Relaxed structures: ZrVMoGa4

In ZrVMoGa4, every Zr atom was replaced by Ti, Hf or Ta. Each began in the structure of ZrVMoGa4, and the atoms and the lattice relaxed within its symmetry.

ZrVMoGa4 (I-4m2), relaxed in LDA+SOC (our DFT code):
{"group": "I-4m2", "cell": {"a": 6.377, "c": 5.16}, "sites": [["Ga", "8g", 0.1964, 0.1964, 0.5], ["Mo", "2d", 0, 0.5, 0.75], ["V", "2c", 0, 0.5, 0.25], ["Zr", "2a", 0, 0, 0]]}

ZrVMoGa4 (I-4m2), relaxed in r2SCAN+SOC (our DFT code):
{"group": "I-4m2", "cell": {"a": 6.472, "c": 5.232}, "sites": [["Ga", "8g", 0.196, 0.196, 0.5], ["Mo", "2d", 0, 0.5, 0.75], ["V", "2c", 0, 0.5, 0.25], ["Zr", "2a", 0, 0, 0]]}

TiVMoGa4 (I-4m2), relaxed in PBEsol (VASP):
{"group": "I-4m2", "cell": {"a": 6.351, "c": 5.192}, "sites": [["Ga", "8g", 0.2008, 0.2008, 0.5], ["Mo", "2c", 0, 0.5, 0.25], ["Ti", "2a", 0, 0, 0], ["V", "2d", 0, 0.5, 0.75]]}

TiVMoGa4 (I-4m2), relaxed in LDA+SOC (our DFT code):
{"group": "I-4m2", "cell": {"a": 6.282, "c": 5.148}, "sites": [["Ga", "8g", 0.2008, 0.2008, 0.5], ["Mo", "2c", 0, 0.5, 0.25], ["Ti", "2a", 0, 0, 0], ["V", "2d", 0, 0.5, 0.75]]}

TiVMoGa4 (I-4m2), relaxed in r2SCAN+SOC (our DFT code):
{"group": "I-4m2", "cell": {"a": 6.379, "c": 5.212}, "sites": [["Ga", "8g", 0.2002, 0.2002, 0.5], ["Mo", "2c", 0, 0.5, 0.25], ["Ti", "2a", 0, 0, 0], ["V", "2d", 0, 0.5, 0.75]]}

TiVMoGa4 (I-4m2), relaxed in HSE06 (our DFT code):
{"group": "I-4m2", "cell": {"a": 6.373, "c": 5.212}, "sites": [["Ga", "8g", 0.2014, 0.2014, 0.5], ["Mo", "2c", 0, 0.5, 0.25], ["Ti", "2a", 0, 0, 0], ["V", "2d", 0, 0.5, 0.75]]}

HfVMoGa4 (I-4m2), relaxed in PBEsol (VASP):
{"group": "I-4m2", "cell": {"a": 6.415, "c": 5.204}, "sites": [["Ga", "8g", 0.1967, 0.1967, 0.5], ["Hf", "2a", 0, 0, 0], ["Mo", "2d", 0, 0.5, 0.75], ["V", "2c", 0, 0.5, 0.25]]}

HfVMoGa4 (I-4m2), relaxed in LDA+SOC (our DFT code):
{"group": "I-4m2", "cell": {"a": 6.349, "c": 5.16}, "sites": [["Ga", "8g", 0.1966, 0.1966, 0.5], ["Hf", "2a", 0, 0, 0], ["Mo", "2d", 0, 0.5, 0.75], ["V", "2c", 0, 0.5, 0.25]]}

HfVMoGa4 (I-4m2), relaxed in r2SCAN+SOC (our DFT code):
{"group": "I-4m2", "cell": {"a": 6.443, "c": 5.227}, "sites": [["Ga", "8g", 0.196, 0.196, 0.5], ["Hf", "2a", 0, 0, 0], ["Mo", "2d", 0, 0.5, 0.75], ["V", "2c", 0, 0.5, 0.25]]}

HfVMoGa4 (I-4m2), relaxed in HSE06 (our DFT code):
{"group": "I-4m2", "cell": {"a": 6.453, "c": 5.222}, "sites": [["Ga", "8g", 0.1965, 0.1965, 0.5], ["Hf", "2a", 0, 0, 0], ["Mo", "2d", 0, 0.5, 0.75], ["V", "2c", 0, 0.5, 0.25]]}

TaVMoGa4 (I-4m2), relaxed in PBEsol (VASP):
{"group": "I-4m2", "cell": {"a": 6.361, "c": 5.154}, "sites": [["Ga", "8g", 0.1979, 0.1979, 0.5], ["Mo", "2d", 0, 0.5, 0.75], ["Ta", "2a", 0, 0, 0], ["V", "2c", 0, 0.5, 0.25]]}

TaVMoGa4 (I-4m2), relaxed in LDA+SOC (our DFT code):
{"group": "I-4m2", "cell": {"a": 6.297, "c": 5.112}, "sites": [["Ga", "8g", 0.1978, 0.1978, 0.5], ["Mo", "2d", 0, 0.5, 0.75], ["Ta", "2a", 0, 0, 0], ["V", "2c", 0, 0.5, 0.25]]}

TaVMoGa4 (I-4m2), relaxed in r2SCAN+SOC (our DFT code):
{"group": "I-4m2", "cell": {"a": 6.384, "c": 5.173}, "sites": [["Ga", "8g", 0.1975, 0.1975, 0.5], ["Mo", "2d", 0, 0.5, 0.75], ["Ta", "2a", 0, 0, 0], ["V", "2c", 0, 0.5, 0.25]]}

TaVMoGa4 (I-4m2), relaxed in HSE06 (our DFT code):
{"group": "I-4m2", "cell": {"a": 6.386, "c": 5.173}, "sites": [["Ga", "8g", 0.1977, 0.1977, 0.5], ["Mo", "2d", 0, 0.5, 0.75], ["Ta", "2a", 0, 0, 0], ["V", "2c", 0, 0.5, 0.25]]}
